Relaxed structures: ZnGeN2

Films of ZnGeN2 with (010) faces were cut to different thicknesses. Each has the bulk's composition, and bare surfaces. The in-plane lattice was held at the bulk's, and all atoms relaxed.

The (010) surface of ZnGeN2 (Pna21), 6.4 Å film, relaxed in PBEsol (GPAW):
16
Lattice="5.1975 0 0 0 5.459 0 0 0 17.9927" pbc="T T F"
N 0.602 0.478 6.398
Zn 2.466 0.609 6.737
N 3.363 2.354 6.692
Ge 5.135 2.06 6.875
N 0.758 3.158 8.121
Zn 0.014 5.005 8.061
Ge 2.64 3.194 8.175
N 3.203 4.978 8.258
N 3.203 2.248 9.735
Ge 2.64 0.465 9.817
N 0.758 0.429 9.871
Zn 0.014 2.276 9.932
Ge 5.135 4.789 11.118
Zn 2.466 3.338 11.256
N 3.363 5.083 11.3
N 0.602 3.208 11.595

The (010) surface of ZnGeN2 (Pna21), 9.6 Å film, relaxed in PBEsol (GPAW):
24
Lattice="5.1975 0 0 0 5.459 0 0 0 21.1986" pbc="T T F"
N 0.589 0.419 6.405
Zn 2.454 0.562 6.739
N 3.351 2.309 6.68
Ge 5.123 2.008 6.847
N 0.751 3.117 8.092
Zn 0.013 4.972 8.11
Ge 2.631 3.15 8.167
N 3.196 4.929 8.269
N 3.189 2.205 9.715
Ge 2.617 0.416 9.804
Zn 0.02 2.271 9.823
N 0.737 0.368 9.863
N 3.336 5.091 11.336
Zn 2.619 3.188 11.375
Ge 0.018 5.043 11.394
N 0.591 3.254 11.483
N 0.598 0.53 12.93
Ge 0.033 2.309 13.032
Zn 2.612 0.487 13.088
N 3.349 2.342 13.107
Ge 2.525 3.451 14.352
N 0.752 3.15 14.519
Zn 5.053 4.897 14.459
N 3.188 5.04 14.794

The (010) surface of ZnGeN2 (Pna21), 12.8 Å film, relaxed in PBEsol (GPAW):
32
Lattice="5.1975 0 0 0 5.459 0 0 0 24.4045" pbc="T T F"
N 0.584 0.444 6.399
Zn 2.449 0.587 6.73
N 3.346 2.334 6.678
Ge 5.118 2.032 6.846
N 0.745 3.14 8.093
Zn 0.008 4.995 8.103
Ge 2.627 3.174 8.167
N 3.192 4.954 8.259
N 3.183 2.232 9.716
Ge 2.611 0.444 9.789
Zn 0.014 2.293 9.824
N 0.733 0.388 9.857
N 3.336 5.106 11.313
Zn 2.615 3.208 11.4
Ge 0.015 5.062 11.389
N 0.589 3.279 11.49
N 0.589 0.549 12.914
Zn 2.615 0.479 13.004
Ge 0.015 2.333 13.015
N 3.336 2.377 13.091
N 0.733 3.118 14.548
Ge 2.611 3.173 14.615
Zn 0.014 5.022 14.58
N 3.183 4.962 14.688
N 3.192 2.224 16.145
Ge 2.627 0.444 16.238
N 0.745 0.41 16.311
Zn 0.008 2.265 16.301
Ge 5.118 4.762 17.559
Zn 2.449 3.316 17.674
N 3.346 5.063 17.726
N 0.584 3.174 18.005

The (010) surface of ZnGeN2 (Pna21), 16.0 Å film, relaxed in PBEsol (GPAW):
40
Lattice="5.1975 0 0 0 5.459 0 0 0 27.6104" pbc="T T F"
N 0.581 0.42 6.397
Zn 2.446 0.563 6.728
N 3.343 2.31 6.674
Ge 5.115 2.009 6.841
N 0.742 3.116 8.088
Zn 0.005 4.971 8.101
Ge 2.624 3.15 8.163
N 3.189 4.93 8.258
N 3.18 2.208 9.712
Ge 2.608 0.42 9.788
Zn 0.011 2.269 9.817
N 0.729 0.365 9.855
N 3.332 5.084 11.314
Zn 2.613 3.185 11.394
Ge 0.012 5.039 11.389
N 0.586 3.255 11.482
N 0.584 0.522 12.915
Zn 2.611 0.457 13.005
Ge 0.011 2.306 13
N 3.333 2.356 13.085
N 0.734 3.103 14.525
Ge 2.61 3.153 14.61
Zn 0.012 5.002 14.606
N 3.183 4.937 14.695
N 3.185 2.204 16.129
Ge 2.611 0.42 16.221
Zn 0.014 2.274 16.217
N 0.734 0.375 16.297
Zn 2.61 3.19 17.793
Ge 0.009 5.039 17.823
N 3.328 5.094 17.756
N 0.581 3.251 17.899
N 0.59 0.529 19.352
Ge 0.025 2.309 19.448
Zn 2.604 0.488 19.509
N 3.341 2.343 19.523
Ge 2.516 3.45 20.77
N 0.744 3.149 20.936
Zn 5.045 4.896 20.882
N 3.18 5.039 21.214
